Relaxed structures from a DFT study of interstitial Si in GaN (P63mc)

They can include metastable forms and reference structures, such as a clean host or a free molecule. Learned potentials proposed many of the starting structures, and made any amorphous part.

A periodic cell (Ga70N70Si, charge +4), relaxed in r2SCAN:
141
Lattice="9.5516 5.5146 -5.1844 3.1839 11.0292 5.1844 11.1435 -2.7573 5.1844" pbc="T T T"
N 7.968 4.596 -3.215
N 11.143 4.592 -3.202
N 9.545 7.344 -3.202
Ga 6.38 3.683 -2.581
Ga 9.553 3.68 -2.574
Ga 7.947 6.423 -2.571
Ga 11.142 6.418 -2.573
Ga 9.555 9.056 -2.369
N 1.561 0.948 -0.606
N 6.375 3.682 -0.63
N 9.561 3.678 -0.57
N 12.761 3.688 -0.632
N 15.949 3.693 -0.641
N 7.968 6.439 -0.622
N 11.158 6.441 -0.624
N 14.359 6.446 -0.642
N 12.73 9.208 -0.648
N 11.147 11.947 -0.609
N 9.582 9.17 -0.496
Ga 9.549 1.833 -0.095
Ga 3.183 1.811 0.012
Ga 6.332 1.85 -0.019
Ga 12.774 1.861 -0.018
Ga 4.812 4.614 0.013
Ga 7.943 4.612 -0.001
Ga 11.185 4.613 -0.019
Ga 14.357 4.61 -0.006
Ga 17.534 4.595 0.012
Ga 6.38 7.362 0.027
Ga 12.757 7.366 -0.005
Ga 15.932 7.37 0.012
Ga 14.33 10.117 0.012
Ga 12.748 12.871 0.037
Ga 9.561 7.317 0.063
Ga 7.955 10.104 0.054
Ga 11.168 10.12 0.068
N 6.309 1.863 1.931
N 15.95 1.852 1.946
N 14.357 4.611 1.946
N 17.528 4.616 1.948
N 12.764 7.369 1.945
N 15.947 7.354 1.949
N 4.782 -0.918 1.966
N 3.154 1.853 1.959
N 12.788 1.858 1.957
N 4.746 4.604 1.96
N 7.933 4.609 1.969
N 11.189 4.627 1.957
N 9.544 7.339 1.995
N 6.365 7.351 1.979
N 7.949 10.101 1.992
N 11.15 10.113 2.007
N 14.334 10.114 1.969
N 17.503 10.106 1.984
N 9.56 12.868 2.007
N 12.74 12.868 2
N 15.918 12.865 1.982
N 19.146 7.375 2.243
N 9.539 1.83 2.291
Ga 7.769 0.808 2.457
Ga 11.28 0.859 2.454
Ga 9.569 3.821 2.451
Ga 4.736 0.919 2.597
Ga 14.394 0.911 2.569
Ga 3.168 3.675 2.595
Ga 6.339 3.684 2.609
Ga 12.785 3.703 2.559
Ga 15.939 3.687 2.593
Ga 4.781 6.44 2.622
Ga 14.348 6.443 2.593
Ga 17.506 6.429 2.617
Ga 7.944 6.452 2.632
Ga 11.171 6.492 2.569
Ga 6.363 9.186 2.631
Ga 9.542 9.191 2.607
Ga 12.749 9.195 2.604
Ga 15.906 9.183 2.614
Ga 7.957 11.937 2.607
Ga 11.146 11.947 2.624
Ga 14.334 11.945 2.61
Ga 17.5 11.951 2.613
Ga 15.926 14.708 2.596
Ga 18.991 9.259 2.815
Si 9.465 1.785 4.108
N 8.012 0.947 4.461
N 14.384 0.888 4.524
N 12.768 3.691 4.524
N 15.937 3.68 4.548
N 14.342 6.442 4.548
N 11.149 6.493 4.524
N 20.71 11.93 4.537
N 9.559 -1.828 4.554
N 11.008 1.043 4.586
N 9.596 3.492 4.59
N 6.383 3.673 4.554
N 4.777 6.433 4.569
N 7.974 6.387 4.58
N 17.52 6.435 4.571
N 3.186 9.187 4.569
N 6.362 9.185 4.58
N 9.54 9.182 4.556
N 12.748 9.191 4.555
N 15.932 9.191 4.563
N 7.949 11.938 4.555
N 11.139 11.942 4.611
N 14.337 11.95 4.613
N 17.528 11.953 4.561
N 19.104 9.221 4.689
Ga 12.907 1.855 5.086
Ga 11.246 4.731 5.088
Ga 11.115 -0.919 5.232
Ga 7.949 4.566 5.233
Ga 14.381 4.624 5.198
Ga 6.365 7.343 5.212
Ga 9.531 7.362 5.198
Ga 12.772 7.372 5.198
Ga 15.936 7.354 5.211
Ga 4.768 10.108 5.212
Ga 7.956 10.105 5.199
Ga 11.139 10.069 5.166
Ga 14.337 10.084 5.184
Ga 17.489 10.132 5.248
Ga 19.128 12.876 5.18
Ga 22.296 12.862 5.197
Ga 20.719 10.122 5.253
Ga 10.725 2.513 6.139
N 12.601 1.87 7.069
N 11.106 4.463 7.07
N 14.331 4.596 7.146
N 9.552 7.317 7.144
N 12.73 7.321 7.145
N 11.137 10.044 7.116
N 15.919 7.347 7.162
N 14.327 10.078 7.154
N 17.498 10.107 7.18
Ga 12.783 3.702 7.839
Ga 11.137 6.418 7.78
Ga 14.337 6.432 7.806
Ga 9.534 9.154 7.782
Ga 12.73 9.16 7.793
Ga 15.93 9.165 7.815

A periodic cell (Ga70N70Si), relaxed in r2SCAN:
141
Lattice="9.5516 5.5146 -5.1844 3.1839 11.0292 5.1844 11.1435 -2.7573 5.1844" pbc="T T T"
Si 9.829 6.528 -4.597
N 11.19 4.548 -3.175
N 7.908 4.56 -3.167
N 9.709 7.259 -2.976
Ga 6.338 3.658 -2.573
Ga 9.538 3.686 -2.594
Ga 7.954 6.386 -2.536
Ga 11.311 6.346 -2.398
N 6.335 3.681 -0.614
N 9.531 3.706 -0.642
N 12.707 3.678 -0.621
N 15.781 3.674 -0.633
N 7.947 6.445 -0.602
N 14.334 6.444 -0.61
N 9.547 9.189 -0.631
N 12.727 9.192 -0.623
N 11.131 11.927 -0.644
N 1.734 0.837 -0.534
N 11.192 6.41 -0.503
Ga 9.523 1.866 -0.061
Ga 3.246 1.848 0.048
Ga 12.775 1.845 -0.032
Ga 6.372 1.85 0.006
Ga 4.753 4.609 0.015
Ga 7.931 4.601 0.009
Ga 14.26 4.61 0.036
Ga 17.322 4.606 0
Ga 6.36 7.371 0.017
Ga 9.556 7.351 0.002
Ga 15.914 7.381 0.012
Ga 7.965 10.12 0.004
Ga 11.132 10.106 0.01
Ga 14.317 10.112 0.012
Ga 12.723 12.841 -0.012
Ga 11.125 4.559 0.051
Ga 12.766 7.375 0.063
N 9.485 1.902 1.873
N 12.79 1.884 1.905
N 1.586 4.582 1.93
N 17.533 4.589 1.946
N 19.125 7.341 1.949
N 9.527 12.862 1.947
N 12.739 12.87 1.947
N 4.769 -0.914 1.963
N 3.224 1.833 2.004
N 15.91 1.841 1.961
N 6.363 1.864 1.959
N 4.761 4.606 1.966
N 7.937 4.624 1.959
N 11.139 4.588 1.988
N 14.333 4.614 1.98
N 6.352 7.37 1.963
N 9.546 7.356 1.953
N 12.752 7.368 2
N 15.939 7.364 1.961
N 7.947 10.113 1.954
N 11.141 10.111 1.961
N 14.331 10.111 1.966
N 17.517 10.105 1.968
N 15.937 12.843 1.97
Ga 11.137 1.09 2.401
Ga 4.812 0.916 2.62
Ga 7.948 0.939 2.557
Ga 14.326 0.921 2.599
Ga 3.18 3.679 2.608
Ga 6.356 3.697 2.599
Ga 9.521 3.711 2.601
Ga 12.743 3.699 2.622
Ga 15.923 3.672 2.605
Ga 4.77 6.441 2.606
Ga 11.138 6.441 2.587
Ga 14.351 6.446 2.611
Ga 17.523 6.431 2.597
Ga 20.724 6.411 2.598
Ga 7.948 6.457 2.598
Ga 6.36 9.202 2.609
Ga 9.537 9.192 2.58
Ga 12.738 9.21 2.611
Ga 15.923 9.201 2.612
Ga 19.116 9.196 2.613
Ga 7.952 11.945 2.602
Ga 17.541 11.941 2.603
Ga 11.13 11.965 2.559
Ga 14.327 11.951 2.597
Ga 15.953 14.67 2.621
N 9.063 -1.877 4.203
N 11.045 1.345 4.301
Ga 10.366 -0.412 4.478
N 7.962 0.947 4.534
N 9.501 3.799 4.549
N 17.513 6.447 4.548
N 11.139 6.452 4.531
N 3.208 9.116 4.501
N 9.534 9.19 4.521
N 17.54 11.938 4.549
N 11.131 11.978 4.497
N 14.301 0.919 4.557
N 6.359 3.693 4.554
N 12.748 3.715 4.563
N 15.923 3.683 4.551
N 4.783 6.421 4.557
N 14.356 6.448 4.551
N 7.96 6.464 4.55
N 6.402 9.155 4.555
N 12.735 9.213 4.567
N 15.915 9.209 4.569
N 19.11 9.201 4.557
N 7.987 11.947 4.556
N 14.331 11.962 4.56
N 20.762 11.983 4.578
Ga 12.741 7.342 5.137
Ga 11.1 10.146 5.106
Ga 12.707 1.859 5.161
Ga 9.475 2.017 5.202
Ga 11.144 4.63 5.189
Ga 14.339 4.611 5.192
Ga 7.92 4.655 5.204
Ga 6.372 7.34 5.199
Ga 9.558 7.368 5.192
Ga 15.93 7.375 5.208
Ga 4.795 9.984 5.214
Ga 7.96 10.112 5.198
Ga 14.329 10.13 5.203
Ga 17.518 10.112 5.207
Ga 20.71 10.15 5.181
Ga 19.142 12.865 5.187
Ga 22.452 13.046 5.214
N 11.051 10.173 7.023
N 11.143 4.605 7.144
N 14.325 4.583 7.133
N 12.744 7.311 7.066
N 9.571 7.361 7.146
N 15.914 7.382 7.163
N 17.49 10.109 7.166
N 14.294 10.157 7.211
Ga 12.594 9.154 7.548
Ga 12.729 3.671 7.77
Ga 11.168 6.448 7.82
Ga 14.327 6.422 7.762
Ga 9.543 9.2 7.784
Ga 15.904 9.207 7.852

A periodic cell (Ga70N70Si, charge +1, atomic moments summing to 0.7 μB), relaxed in r2SCAN:
141
Lattice="9.5516 5.5146 -5.1844 3.1839 11.0292 5.1844 11.1435 -2.7573 5.1844" pbc="T T T"
N 9.547 7.335 -3.283
N 7.947 4.566 -3.247
N 11.113 4.613 -3.157
Ga 7.951 6.417 -2.656
Ga 6.357 3.656 -2.599
Ga 9.533 3.673 -2.565
Ga 11.13 6.454 -2.574
N 9.515 9.297 -0.867
N 15.904 3.66 -0.659
N 7.96 6.407 -0.708
N 14.301 6.433 -0.663
N 11.143 11.95 -0.652
N 1.604 0.908 -0.642
N 6.374 3.678 -0.646
N 9.547 3.674 -0.622
N 12.728 3.677 -0.639
N 11.111 6.47 -0.623
N 12.702 9.198 -0.645
Ga 17.499 4.574 -0.056
Ga 6.402 7.384 -0.078
Ga 9.51 7.391 -0.065
Ga 15.884 7.365 -0.055
Ga 9.554 1.842 0.008
Ga 12.739 1.835 -0.01
Ga 3.176 1.861 0.028
Ga 6.38 1.856 0.036
Ga 4.785 4.608 -0.023
Ga 7.956 4.597 -0.015
Ga 11.139 4.607 -0.011
Ga 14.324 4.597 -0.022
Ga 12.725 7.359 -0.004
Ga 11.11 10.12 -0.029
Ga 14.303 10.106 -0.001
Ga 12.73 12.871 0.006
Ga 7.957 8.888 1.333
N 4.77 -0.92 1.933
N 12.747 1.83 1.941
N 15.923 1.831 1.945
N 4.775 4.609 1.934
N 7.957 4.62 1.944
N 11.149 4.604 1.941
N 14.334 4.599 1.934
N 17.506 4.573 1.893
N 15.882 7.374 1.885
N 19.105 7.362 1.869
N 11.154 10.113 1.949
N 14.332 10.117 1.95
N 17.496 10.112 1.93
N 9.529 12.825 1.948
N 9.553 1.848 1.957
N 3.164 1.851 1.972
N 6.374 1.853 1.979
N 6.35 7.412 1.99
N 9.568 7.408 2.003
N 12.743 7.359 1.951
N 15.916 12.846 2.016
N 12.73 12.869 1.96
Ga 17.474 6.431 2.392
Ga 20.732 6.435 2.399
Ga 19.105 9.213 2.461
Ga 4.765 0.91 2.564
Ga 7.961 0.938 2.607
Ga 11.15 0.923 2.571
Ga 14.339 0.902 2.568
Ga 3.183 3.687 2.581
Ga 6.36 3.693 2.582
Ga 9.555 3.691 2.572
Ga 12.747 3.675 2.561
Ga 15.92 3.674 2.564
Ga 4.745 6.427 2.6
Ga 7.957 6.417 2.643
Ga 11.176 6.424 2.598
Ga 14.334 6.432 2.574
Ga 12.767 9.193 2.592
Ga 15.918 9.186 2.575
Ga 14.315 11.944 2.616
Ga 17.507 11.931 2.625
Ga 11.145 11.955 2.605
Ga 15.923 14.713 2.584
Ga 7.962 11.941 2.692
N 7.959 10.026 2.831
Ga 6.129 9.192 2.914
Ga 9.79 9.191 2.915
N 17.552 6.533 4.312
N 19.105 9.103 4.436
N 9.552 -1.864 4.542
N 7.943 0.92 4.547
N 11.156 0.916 4.521
N 14.344 0.924 4.515
N 6.349 3.696 4.527
N 9.551 3.699 4.522
N 12.756 3.687 4.51
N 15.947 3.706 4.528
N 11.167 6.426 4.549
N 14.362 6.443 4.534
N 3.168 9.191 4.541
N 12.762 9.194 4.548
N 15.932 9.189 4.532
N 20.676 11.905 4.549
N 4.76 6.422 4.555
N 7.958 6.45 4.578
N 11.145 11.944 4.56
N 14.324 11.944 4.561
N 17.518 11.908 4.567
N 7.962 12.018 4.643
Si 19.103 7.372 4.73
N 6.255 9.149 4.781
N 9.669 9.149 4.782
Ga 11.144 -0.932 5.14
Ga 9.552 1.847 5.099
Ga 12.763 1.852 5.122
Ga 15.958 7.359 5.149
Ga 7.96 10.108 5.107
Ga 7.944 4.594 5.166
Ga 11.167 4.589 5.152
Ga 14.34 4.605 5.168
Ga 12.756 7.354 5.181
Ga 14.35 10.107 5.187
Ga 17.521 10.073 5.183
Ga 20.69 10.073 5.182
Ga 22.265 12.84 5.179
Ga 19.098 12.86 5.178
Ga 6.343 7.301 5.271
Ga 9.579 7.299 5.263
Ga 4.699 10.136 5.288
Ga 11.225 10.137 5.287
N 12.773 1.861 7.064
N 11.16 4.597 7.104
N 14.322 4.605 7.125
N 12.723 7.355 7.133
N 15.91 7.352 7.126
N 14.34 10.106 7.137
N 17.541 10.068 7.129
N 9.548 7.323 7.19
N 11.169 10.125 7.207
Ga 12.737 3.673 7.755
Ga 11.146 6.42 7.786
Ga 14.296 6.437 7.77
Ga 9.539 9.193 7.752
Ga 12.752 9.184 7.788
Ga 15.928 9.195 7.776

A periodic cell (Ga70N70Si, charge +3, atomic moments summing to 0.8 μB), relaxed in r2SCAN:
141
Lattice="9.5516 5.5146 -5.1844 3.1839 11.0292 5.1844 11.1435 -2.7573 5.1844" pbc="T T T"
Si 11.066 6.481 -3.69
N 11.115 4.745 -3.3
N 9.609 7.32 -3.313
N 7.966 4.602 -3.223
Ga 6.369 3.68 -2.582
Ga 9.541 3.71 -2.568
Ga 7.978 6.418 -2.576
Ga 12.256 5.789 -1.61
N 6.37 3.682 -0.628
N 9.548 3.679 -0.619
N 12.696 3.72 -0.623
N 15.899 3.678 -0.621
N 7.984 6.434 -0.635
N 14.282 6.45 -0.615
N 9.566 9.171 -0.628
N 12.738 9.192 -0.609
N 11.142 11.939 -0.616
N 1.572 0.931 -0.338
N 11.177 6.418 -0.279
Ga 3.322 1.917 -0.138
Ga 9.545 1.829 0.017
Ga 12.734 1.834 0.02
Ga 6.409 1.851 -0.005
Ga 4.795 4.614 0.025
Ga 7.951 4.601 0.027
Ga 17.474 4.599 0.029
Ga 6.383 7.347 0.019
Ga 9.536 7.362 0.049
Ga 15.927 7.37 0.043
Ga 7.973 10.102 0.011
Ga 11.139 10.115 0.03
Ga 14.334 10.122 0.035
Ga 12.726 12.843 0.024
Ga 14.346 4.587 0.07
Ga 11.047 4.5 0.234
Ga 12.779 7.481 0.24
N 3.044 1.792 1.883
N 9.539 1.848 1.968
N 15.932 1.849 1.963
N 6.374 1.851 1.954
N 12.742 1.86 1.965
N 1.593 4.581 1.978
N 4.753 4.557 1.978
N 7.957 4.591 1.977
N 14.337 4.603 2.001
N 17.541 4.595 1.977
N 6.372 7.326 1.97
N 19.118 7.323 1.994
N 9.547 7.351 1.997
N 15.925 7.351 1.993
N 7.981 10.099 1.965
N 11.164 10.117 1.979
N 14.333 10.116 1.99
N 17.506 10.096 2.001
N 9.568 12.876 1.964
N 12.761 12.908 1.978
N 15.918 12.853 1.963
N 11.133 4.56 2.113
N 12.767 7.379 2.121
Ga 16.006 14.646 2.543
Ga 4.868 0.88 2.55
Ga 7.97 0.917 2.619
Ga 11.142 0.966 2.589
Ga 14.337 0.957 2.582
Ga 3.157 3.668 2.627
Ga 6.365 3.687 2.624
Ga 15.943 3.677 2.623
Ga 4.776 6.414 2.613
Ga 7.966 6.424 2.63
Ga 11.137 6.438 2.649
Ga 17.516 6.429 2.634
Ga 20.719 6.424 2.618
Ga 6.405 9.16 2.58
Ga 9.576 9.185 2.614
Ga 15.916 9.188 2.645
Ga 19.107 9.177 2.629
Ga 7.999 11.933 2.574
Ga 14.323 11.947 2.625
Ga 17.525 11.928 2.626
Ga 11.158 11.962 2.601
Ga 9.514 3.66 2.681
Ga 12.759 3.674 2.668
Ga 14.361 6.43 2.682
Ga 12.748 9.233 2.687
N 9.491 -1.858 4.531
N 11.13 0.985 4.539
N 14.334 0.965 4.536
N 3.148 9.161 4.539
N 6.409 9.16 4.542
N 8.007 11.931 4.536
N 7.947 0.919 4.571
N 6.361 3.676 4.574
N 9.535 3.679 4.613
N 12.748 3.675 4.601
N 15.936 3.678 4.57
N 4.775 6.432 4.566
N 7.971 6.419 4.579
N 11.147 6.428 4.592
N 14.348 6.429 4.621
N 17.516 6.432 4.588
N 9.581 9.177 4.557
N 12.749 9.206 4.622
N 15.923 9.191 4.608
N 19.104 9.187 4.583
N 11.156 11.946 4.552
N 20.691 11.945 4.561
N 14.331 11.952 4.579
N 17.507 11.95 4.579
Ga 4.776 9.955 5.041
Ga 10.96 -0.812 5.052
Ga 12.739 1.85 5.219
Ga 9.525 1.86 5.234
Ga 7.949 4.594 5.236
Ga 11.146 4.594 5.224
Ga 14.344 4.586 5.225
Ga 6.381 7.314 5.187
Ga 9.56 7.346 5.216
Ga 12.737 7.348 5.21
Ga 15.933 7.353 5.234
Ga 8.002 10.089 5.158
Ga 11.146 10.117 5.211
Ga 14.337 10.119 5.232
Ga 17.52 10.109 5.214
Ga 20.698 10.111 5.198
Ga 19.107 12.864 5.2
Ga 22.269 12.857 5.198
N 8.02 10.078 7.1
N 11.143 4.577 7.173
N 14.333 4.573 7.168
N 9.552 7.337 7.168
N 12.731 7.342 7.158
N 15.929 7.352 7.223
N 11.145 10.119 7.158
N 14.333 10.122 7.216
N 17.519 10.113 7.207
Ga 15.923 9.197 7.722
Ga 12.734 3.669 7.802
Ga 11.143 6.414 7.796
Ga 14.303 6.407 7.769
Ga 9.589 9.162 7.796
Ga 12.714 9.172 7.764

A periodic cell (Ga70N70Si, charge +4), relaxed in r2SCAN:
141
Lattice="9.5516 5.5146 -5.1844 3.1839 11.0292 5.1844 11.1435 -2.7573 5.1844" pbc="T T T"
N 7.948 4.607 -3.24
N 11.096 4.624 -3.242
N 9.547 7.363 -3.233
Ga 6.366 3.693 -2.59
Ga 9.509 3.686 -2.587
Ga 7.965 6.439 -2.581
Ga 11.122 6.47 -2.583
Ga 12.6 3.78 -2.508
N 14.334 6.42 -0.665
N 1.609 0.898 -0.644
N 6.372 3.693 -0.639
N 9.545 3.676 -0.645
N 12.731 3.669 -0.633
N 15.936 3.687 -0.564
N 7.973 6.439 -0.626
N 11.152 6.438 -0.632
N 9.558 9.195 -0.622
N 12.745 9.21 -0.643
N 11.164 11.949 -0.643
Ga 9.551 1.843 -0.008
Ga 12.727 1.835 0.022
Ga 3.149 1.885 0
Ga 6.398 1.877 -0.007
Ga 4.773 4.603 -0.007
Ga 7.958 4.606 -0.002
Ga 11.121 4.599 0.007
Ga 14.32 4.607 0.027
Ga 15.925 7.342 -0.001
Ga 6.369 7.356 -0.035
Ga 9.557 7.358 0
Ga 12.75 7.362 -0.016
Ga 7.966 10.114 -0.001
Ga 11.145 10.113 0.002
Ga 14.335 10.085 -0.002
Ga 12.715 12.889 -0.002
Ga 17.554 4.622 0.052
N 15.992 12.912 1.715
N 3.182 1.834 1.948
N 6.376 1.832 1.94
N 9.565 1.85 1.94
N 12.737 1.841 1.949
N 11.151 4.582 1.94
N 15.922 7.341 1.944
N 6.361 7.352 1.933
N 12.765 7.365 1.932
N 14.341 10.122 1.94
N 17.51 10.058 1.942
N 9.574 12.889 1.934
N 12.751 12.877 1.941
N 15.916 1.84 1.958
N 1.587 4.596 1.957
N 4.775 4.596 1.956
N 7.959 4.598 1.965
N 14.325 4.596 1.957
N 17.519 4.602 1.981
N 9.559 7.344 1.994
N 19.108 7.347 1.952
N 7.954 10.124 1.99
N 11.142 10.111 1.966
Ga 4.767 6.432 2.531
Ga 7.937 6.434 2.526
Ga 11.198 6.411 2.517
Ga 6.355 9.177 2.529
Ga 7.965 12.008 2.521
Ga 11.151 0.926 2.594
Ga 14.323 0.931 2.596
Ga 4.781 0.978 2.589
Ga 7.988 0.958 2.602
Ga 3.177 3.689 2.589
Ga 6.365 3.678 2.582
Ga 9.56 3.682 2.585
Ga 12.742 3.67 2.595
Ga 15.921 3.68 2.596
Ga 14.34 6.428 2.594
Ga 17.517 6.44 2.604
Ga 20.695 6.435 2.6
Ga 9.551 9.195 2.554
Ga 12.735 9.189 2.587
Ga 15.904 9.153 2.597
Ga 19.122 9.158 2.602
Ga 14.276 11.921 2.591
Ga 11.141 11.952 2.587
Ga 17.534 11.779 2.683
N 9.56 -1.834 4.547
N 7.967 0.926 4.547
N 11.146 0.922 4.542
N 14.323 0.936 4.544
N 6.363 3.674 4.535
N 9.54 3.704 4.54
N 12.747 3.666 4.543
N 15.921 3.679 4.546
N 11.235 6.369 4.485
N 14.343 6.431 4.545
N 3.178 9.19 4.535
N 12.722 9.193 4.539
N 15.914 9.187 4.539
N 11.138 11.938 4.54
N 14.342 11.958 4.512
N 20.686 11.961 4.52
N 7.949 12.06 4.487
N 17.522 6.445 4.557
N 4.856 6.481 4.553
N 7.815 6.52 4.586
N 6.368 9.027 4.586
N 9.491 9.158 4.601
N 19.11 9.197 4.552
N 17.501 11.948 4.556
Ga 9.689 7.226 4.94
Ga 7.917 10.296 4.964
Si 6.267 7.299 5.065
Ga 11.15 -0.913 5.186
Ga 9.559 1.844 5.187
Ga 12.733 1.84 5.189
Ga 11.164 4.545 5.185
Ga 7.937 4.56 5.187
Ga 14.331 4.594 5.177
Ga 15.926 7.349 5.182
Ga 12.782 7.362 5.178
Ga 4.731 10.112 5.187
Ga 11.157 10.119 5.199
Ga 14.33 10.11 5.176
Ga 17.502 10.089 5.194
Ga 20.708 10.119 5.169
Ga 19.108 12.857 5.211
Ga 22.279 12.879 5.184
Ga 8.091 8.34 6.312
N 11.137 4.599 7.131
N 14.325 4.599 7.14
N 9.515 7.37 7.113
N 12.732 7.367 7.124
N 15.919 7.355 7.149
N 7.955 10.07 7.106
N 11.191 10.14 7.141
N 14.341 10.121 7.124
N 17.502 10.126 7.127
Ga 12.741 3.669 7.773
Ga 11.195 6.412 7.773
Ga 14.325 6.435 7.767
Ga 12.781 9.2 7.787
Ga 15.925 9.2 7.768
Ga 9.729 9.293 7.949

A periodic cell (Ga36N36Si), relaxed in r2SCAN:
73
Lattice="9.5516 0 0 4.7758 8.2719 0 0 0 10.3689" pbc="T T T"
Ga 3.107 1.802 0.045
Ga 8.019 4.598 0.021
Ga 11.137 4.58 -0.001
Ga 6.352 7.308 0.022
Ga 9.541 7.275 0.041
N 6.387 1.808 1.92
N 9.564 1.816 1.917
N 4.764 4.563 1.905
N 8.004 4.591 1.931
N 11.138 4.571 1.934
N 12.743 7.303 1.91
N 3.165 1.808 1.965
N 6.369 7.308 1.966
N 9.56 7.286 1.956
Ga 4.774 0.869 2.518
Ga 7.996 0.866 2.518
Ga 6.39 3.682 2.472
Ga 1.588 0.883 2.61
Ga 3.172 3.649 2.565
Ga 9.564 3.642 2.592
Ga 4.777 6.386 2.59
Ga 7.97 6.41 2.622
Ga 11.153 6.4 2.594
N 8.069 0.846 4.447
N 4.852 0.856 4.434
N 6.456 3.742 4.376
N 1.653 0.893 4.545
N 9.578 3.646 4.539
N 3.153 3.679 4.484
N 4.8 6.365 4.549
N 11.163 6.416 4.543
N 7.996 6.436 4.558
Ga 6.505 1.862 4.867
Ga 4.805 4.475 5.101
Ga 3.288 1.848 5.194
Ga 9.607 1.808 5.183
Ga 8.001 4.588 5.159
Ga 11.159 4.583 5.16
Ga 6.385 7.329 5.172
Ga 12.767 7.313 5.152
Ga 9.586 7.367 5.177
N 6.934 2.253 6.79
Si 5.188 2.518 6.754
N 9.566 1.828 7.125
N 11.172 4.626 7.116
N 8.12 4.739 7.109
N 6.338 7.282 7.129
N 12.738 7.346 7.111
N 9.561 7.413 7.148
N 2.898 1.788 7.163
N 4.848 4.456 7.177
Ga 7.97 0.943 7.71
Ga 9.607 3.661 7.737
Ga 1.455 0.822 7.814
Ga 3.072 3.61 7.829
Ga 4.759 6.388 7.768
Ga 7.99 6.507 7.774
Ga 11.131 6.455 7.761
Ga 6.68 3.88 7.921
Ga 4.527 0.866 7.999
N 7.919 0.897 9.673
N 3.167 3.634 9.748
N 9.562 3.651 9.695
N 4.763 6.399 9.711
N 7.946 6.416 9.721
N 11.131 6.407 9.709
N 1.54 0.861 9.757
N 6.406 3.668 9.778
N 4.701 0.848 9.892
Ga 6.338 1.796 10.34
Ga 9.52 1.819 10.343
Ga 4.759 4.57 10.341
Ga 12.722 7.324 10.332

A periodic cell (Ga36N36Si), relaxed in r2SCAN:
73
Lattice="9.5516 0 0 4.7758 8.2719 0 0 0 10.3689" pbc="T T T"
Ga 4.79 4.592 0.023
Si 9.8 1.713 1.73
N 3.309 1.826 1.912
N 6.325 1.821 1.903
N 11.147 4.548 1.94
N 7.955 4.644 1.9
N 6.431 7.247 1.918
N 12.771 7.37 1.941
N 4.793 4.583 1.964
N 9.591 7.327 1.951
Ga 4.806 0.895 2.58
Ga 3.216 3.642 2.587
Ga 6.422 3.646 2.576
Ga 4.815 6.42 2.589
Ga 7.99 6.421 2.582
Ga 11.185 6.406 2.569
Ga 1.911 0.735 2.693
Ga 7.65 0.8 2.816
Ga 9.497 4.008 2.817
N 8.903 2.212 3.015
N 4.763 0.913 4.528
N 3.21 3.675 4.535
N 6.395 3.664 4.531
N 4.791 6.42 4.537
N 11.163 6.428 4.513
N 7.962 6.456 4.529
N 1.641 0.898 4.593
N 7.824 0.789 4.737
N 9.598 3.871 4.738
Ga 9.501 1.875 4.953
Ga 6.312 1.85 5.225
Ga 3.201 1.851 5.197
Ga 4.807 4.582 5.176
Ga 7.923 4.647 5.227
Ga 11.234 4.644 5.241
Ga 6.367 7.341 5.196
Ga 9.572 7.346 5.171
Ga 12.742 7.259 5.244
N 9.538 1.842 7.036
N 3.203 1.848 7.126
N 6.326 1.859 7.145
N 4.787 4.586 7.135
N 7.918 4.619 7.145
N 6.367 7.327 7.124
N 9.57 7.339 7.125
N 11.2 4.612 7.161
N 12.748 7.29 7.165
Ga 7.934 0.897 7.623
Ga 9.555 3.707 7.617
Ga 1.592 0.915 7.654
Ga 4.768 0.904 7.775
Ga 3.208 3.669 7.796
Ga 6.363 3.677 7.801
Ga 4.793 6.412 7.796
Ga 7.966 6.445 7.777
Ga 11.15 6.427 7.818
N 1.623 0.905 9.597
N 7.892 0.886 9.568
N 9.552 3.771 9.559
N 4.775 0.902 9.712
N 3.198 3.672 9.745
N 6.378 3.675 9.746
N 4.79 6.429 9.744
N 7.975 6.451 9.713
N 11.157 6.432 9.762
Ga 9.493 1.886 9.928
Ga 3.183 1.819 10.33
Ga 6.371 1.819 10.327
Ga 7.982 4.61 10.328
Ga 11.135 4.575 10.333
Ga 6.385 7.37 10.334
Ga 12.753 7.379 10.334
Ga 9.56 7.352 10.366
